Relaxed structures: Hf2Ni2GaBi

In Hf2Ni2GaBi, a fraction x of the Hf atoms was replaced by Ti. Every composition used one cell of 12 atoms with 4 of these sites, and the atoms and the lattice relaxed.

Hf2Ni2GaBi (I-42d), relaxed in HSE06 (VASP):
{"group": "I-42d", "cell": {"a": 6.015, "c": 11.993}, "sites": [["Bi", "4b", 0, 0, 0.5], ["Ga", "4a", 0, 0, 0], ["Hf", "8c", 0, 0, 0.2408], ["Ni", "8d", 0.2425, 0.75, 0.125]]}

Hf2Ni2GaBi (I-42d), relaxed in PBEsol (VASP):
{"group": "I-42d", "cell": {"a": 5.999, "c": 11.94}, "sites": [["Bi", "4b", 0, 0, 0.5], ["Ga", "4a", 0, 0, 0], ["Hf", "8c", 0, 0, 0.2413], ["Ni", "8d", 0.2411, 0.75, 0.125]]}

Hf3TiNi4Ga2Bi2 (C2), relaxed in PBEsol (VASP):
{"group": "C2", "cell": {"a": 8.4, "b": 11.859, "c": 5.939, "beta": 134.57}, "sites": [["Bi", "2a", 0, 0.4998, 0], ["Bi", "2b", 0, 0.2521, 0.5], ["Ga", "2a", 0, 0.9996, 0], ["Ga", "2b", 0, 0.7489, 0.5], ["Hf", "2a", 0, 0.241, 0], ["Hf", "2a", 0, 0.7576, 0], ["Hf", "2b", 0, 0.9917, 0.5], ["Ni", "4c", 0.2425, 0.8763, 0.9947], ["Ni", "4c", 0.2454, 0.623, 0.5097], ["Ti", "2b", 0, 0.5106, 0.5]]}

Hf3TiNi4Ga2Bi2 (C2), relaxed in r2SCAN (VASP):
{"group": "C2", "cell": {"a": 8.446, "b": 11.928, "c": 5.971, "beta": 134.59}, "sites": [["Bi", "2a", 0, 0.4998, 0], ["Bi", "2b", 0, 0.2519, 0.5], ["Ga", "2a", 0, 0.9995, 0], ["Ga", "2b", 0, 0.7489, 0.5], ["Hf", "2a", 0, 0.2404, 0], ["Hf", "2a", 0, 0.7583, 0], ["Hf", "2b", 0, 0.991, 0.5], ["Ni", "4c", 0.2423, 0.8763, 0.9946], ["Ni", "4c", 0.2454, 0.6231, 0.5098], ["Ti", "2b", 0, 0.5113, 0.5]]}

HfTiNi2GaBi (Fdd2), relaxed in PBEsol (VASP):
{"group": "Fdd2", "cell": {"a": 8.309, "b": 8.44, "c": 11.772}, "sites": [["Bi", "8a", 0, 0, 0.752], ["Ga", "8a", 0, 0, 0.2487], ["Hf", "8a", 0, 0, 0.4913], ["Ni", "16b", 0.0095, 0.2468, 0.3742], ["Ti", "8a", 0, 0, 0.0096]]}

HfTiNi2GaBi (Fdd2), relaxed in r2SCAN (VASP):
{"group": "Fdd2", "cell": {"a": 8.357, "b": 8.483, "c": 11.844}, "sites": [["Bi", "8a", 0, 0, 0.7518], ["Ga", "8a", 0, 0, 0.2486], ["Hf", "8a", 0, 0, 0.4907], ["Ni", "16b", 0.0096, 0.2468, 0.3742], ["Ti", "8a", 0, 0, 0.0103]]}

HfTi3Ni4Ga2Bi2 (C2), relaxed in PBEsol (VASP):
{"group": "C2", "cell": {"a": 8.275, "b": 11.688, "c": 5.847, "beta": 134.48}, "sites": [["Bi", "2a", 0, 0.4979, 0], ["Bi", "2b", 0, 0.25, 0.5], ["Ga", "2a", 0, 0.0008, 0], ["Ga", "2b", 0, 0.7503, 0.5], ["Hf", "2a", 0, 0.7575, 0], ["Ni", "4c", 0.2387, 0.8771, 0.4928], ["Ni", "4c", 0.2481, 0.1239, 0.0155], ["Ti", "2a", 0, 0.2403, 0], ["Ti", "2b", 0, 0.5104, 0.5], ["Ti", "2b", 0, 0.9909, 0.5]]}

HfTi3Ni4Ga2Bi2 (C2), relaxed in r2SCAN (VASP):
{"group": "C2", "cell": {"a": 8.325, "b": 11.763, "c": 5.883, "beta": 134.51}, "sites": [["Bi", "2a", 0, 0.498, 0], ["Bi", "2b", 0, 0.2501, 0.5], ["Ga", "2a", 0, 0.0008, 0], ["Ga", "2b", 0, 0.7504, 0.5], ["Hf", "2a", 0, 0.7581, 0], ["Ni", "4c", 0.2386, 0.877, 0.4928], ["Ni", "4c", 0.2481, 0.1239, 0.0156], ["Ti", "2a", 0, 0.2396, 0], ["Ti", "2b", 0, 0.5111, 0.5], ["Ti", "2b", 0, 0.9901, 0.5]]}

Ti2Ni2GaBi (I-42d), relaxed in PBEsol (VASP):
{"group": "I-42d", "cell": {"a": 5.827, "c": 11.598}, "sites": [["Bi", "4b", 0, 0, 0.5], ["Ga", "4a", 0, 0, 0], ["Ni", "8d", 0.2344, 0.75, 0.125], ["Ti", "8c", 0, 0, 0.2408]]}

Ti2Ni2GaBi (I-42d), relaxed in r2SCAN (VASP):
{"group": "I-42d", "cell": {"a": 5.862, "c": 11.674}, "sites": [["Bi", "4b", 0, 0, 0.5], ["Ga", "4a", 0, 0, 0], ["Ni", "8d", 0.2343, 0.75, 0.125], ["Ti", "8c", 0, 0, 0.24]]}
